Relaxed structures: Cu2SbTe

In Cu2SbTe, every Cu atom was replaced by Li, Zn or Au. Each began in the structure of Cu2SbTe, and the atoms and the lattice relaxed within its symmetry.

Cu2SbTe (Amm2), relaxed in r2SCAN (our DFT code):
{"group": "Amm2", "cell": {"a": 4.385, "b": 5.178, "c": 7.477}, "sites": [["Cu", "2a", 0, 0, 0.0001], ["Cu", "2b", 0.5, 0, 0.8322], ["Sb", "2a", 0, 0, 0.6423], ["Te", "2b", 0.5, 0, 0.1924]]}

Cu2SbTe (Amm2), relaxed in OFR2 (VASP):
{"group": "Amm2", "cell": {"a": 4.355, "b": 5.152, "c": 7.342}, "sites": [["Cu", "2a", 0, 0, 0.0011], ["Cu", "2b", 0.5, 0, 0.8314], ["Sb", "2a", 0, 0, 0.6374], ["Te", "2b", 0.5, 0, 0.197]]}

Cu2SbTe (Amm2), relaxed in HSE06 (our DFT code):
{"group": "Amm2", "cell": {"a": 4.44, "b": 5.07, "c": 7.714}, "sites": [["Cu", "2a", 0, 0, 0.9962], ["Cu", "2b", 0.5, 0, 0.8362], ["Sb", "2a", 0, 0, 0.65], ["Te", "2b", 0.5, 0, 0.1844]]}

Cu2SbTe (Amm2), relaxed in rev-vdW-DF2 (CP2K):
{"group": "Amm2", "cell": {"a": 4.389, "b": 5.356, "c": 7.4}, "sites": [["Cu", "2a", 0, 0, 0.0012], ["Cu", "2b", 0.5, 0, 0.8307], ["Sb", "2a", 0, 0, 0.6296], ["Te", "2b", 0.5, 0, 0.2055]]}

Li2SbTe (Amm2), unstable to distortion according to a learned potential, relaxed in r2SCAN (our DFT code):
{"group": "Amm2", "cell": {"a": 5.148, "b": 4.171, "c": 9.286}, "sites": [["Li", "2a", 0, 0, 0.987], ["Li", "2b", 0.5, 0, 0.8455], ["Sb", "2a", 0, 0, 0.6852], ["Te", "2b", 0.5, 0, 0.1493]]}

Li2SbTe (Amm2), unstable to distortion according to a learned potential, relaxed in HSE06 (our DFT code):
{"group": "Amm2", "cell": {"a": 5.096, "b": 4.14, "c": 9.267}, "sites": [["Li", "2a", 0, 0, 0.9849], ["Li", "2b", 0.5, 0, 0.8474], ["Sb", "2a", 0, 0, 0.6834], ["Te", "2b", 0.5, 0, 0.1511]]}

Li2SbTe (Amm2), unstable to distortion according to a learned potential, relaxed in rev-vdW-DF2 (CP2K):
{"group": "Amm2", "cell": {"a": 5.273, "b": 4.152, "c": 9.34}, "sites": [["Li", "2a", 0, 0, 0.9841], ["Li", "2b", 0.5, 0, 0.8481], ["Sb", "2a", 0, 0, 0.6865], ["Te", "2b", 0.5, 0, 0.1481]]}

Zn2SbTe (Amm2), relaxed in r2SCAN (our DFT code):
{"group": "Amm2", "cell": {"a": 5.147, "b": 5.378, "c": 6.903}, "sites": [["Sb", "2a", 0, 0, 0.6369], ["Te", "2b", 0.5, 0, 0.2017], ["Zn", "2a", 0, 0, 0.0245], ["Zn", "2b", 0.5, 0, 0.8039]]}

Zn2SbTe (Amm2), relaxed in OFR2 (VASP):
{"group": "Amm2", "cell": {"a": 5.016, "b": 5.398, "c": 6.702}, "sites": [["Sb", "2a", 0, 0, 0.6242], ["Te", "2b", 0.5, 0, 0.2144], ["Zn", "2a", 0, 0, 0.0235], ["Zn", "2b", 0.5, 0, 0.8048]]}

Zn2SbTe (Amm2), relaxed in HSE06 (our DFT code):
{"group": "Amm2", "cell": {"a": 5.155, "b": 5.384, "c": 6.937}, "sites": [["Sb", "2a", 0, 0, 0.6355], ["Te", "2b", 0.5, 0, 0.2023], ["Zn", "2a", 0, 0, 0.0234], ["Zn", "2b", 0.5, 0, 0.8057]]}

Zn2SbTe (Amm2), relaxed in rev-vdW-DF2 (CP2K):
{"group": "Amm2", "cell": {"a": 5.107, "b": 5.55, "c": 6.806}, "sites": [["Sb", "2a", 0, 0, 0.6191], ["Te", "2b", 0.5, 0, 0.2199], ["Zn", "2a", 0, 0, 0.0207], ["Zn", "2b", 0.5, 0, 0.8073]]}

Au2SbTe (Amm2), relaxed in r2SCAN (our DFT code):
{"group": "Amm2", "cell": {"a": 4.573, "b": 5.649, "c": 7.621}, "sites": [["Au", "2a", 0, 0, 0.0227], ["Au", "2b", 0.5, 0, 0.8042], ["Sb", "2a", 0, 0, 0.6139], ["Te", "2b", 0.5, 0, 0.2261]]}

Au2SbTe (Amm2), relaxed in HSE06 (our DFT code):
{"group": "Amm2", "cell": {"a": 4.626, "b": 5.584, "c": 7.66}, "sites": [["Au", "2a", 0, 0, 0.0203], ["Au", "2b", 0.5, 0, 0.8085], ["Sb", "2a", 0, 0, 0.6231], ["Te", "2b", 0.5, 0, 0.215]]}

Au2SbTe (Amm2), relaxed in rev-vdW-DF2 (CP2K) (doubtful: it relaxed to a cell whose proportions differ from the given one's by over 8%):
{"group": "Amm2", "cell": {"a": 4.264, "b": 5.757, "c": 7.989}, "sites": [["Au", "2a", 0, 0, 0.0265], ["Au", "2b", 0.5, 0, 0.8019], ["Sb", "2a", 0, 0, 0.5747], ["Te", "2b", 0.5, 0, 0.2639]]}

Zn2SbTe (Amm2), held on the lattice of Cu2SbTe, relaxed in PBEsol (our DFT code):
{"group": "Amm2", "cell": {"a": 4.341, "b": 5.134, "c": 7.281}, "sites": [["Sb", "2a", 0, 0, 0.5922], ["Te", "2b", 0.5, 0, 0.2506], ["Zn", "2a", 0, 0, 0.0038], ["Zn", "2b", 0.5, 0, 0.8203]]}

Zn2SbTe (Amm2), held on the lattice of Cu2SbTe, relaxed in r2SCAN (our DFT code):
{"group": "Amm2", "cell": {"a": 4.385, "b": 5.177, "c": 7.477}, "sites": [["Sb", "2a", 0, 0, 0.5965], ["Te", "2b", 0.5, 0, 0.249], ["Zn", "2a", 0, 0, 0.0063], ["Zn", "2b", 0.5, 0, 0.8151]]}

Zn2SbTe (Amm2), held on the lattice of Cu2SbTe, relaxed in HSE06 (our DFT code):
{"group": "Amm2", "cell": {"a": 4.441, "b": 5.069, "c": 7.716}, "sites": [["Sb", "2a", 0, 0, 0.6004], ["Te", "2b", 0.5, 0, 0.246], ["Zn", "2a", 0, 0, 0.003], ["Zn", "2b", 0.5, 0, 0.8176]]}

Zn2SbTe (Amm2), held on the lattice of Cu2SbTe, relaxed in rev-vdW-DF2 (CP2K):
{"group": "Amm2", "cell": {"a": 4.39, "b": 5.355, "c": 7.402}, "sites": [["Sb", "2a", 0, 0, 0.5898], ["Te", "2b", 0.5, 0, 0.2532], ["Zn", "2a", 0, 0, 0.0061], ["Zn", "2b", 0.5, 0, 0.8177]]}
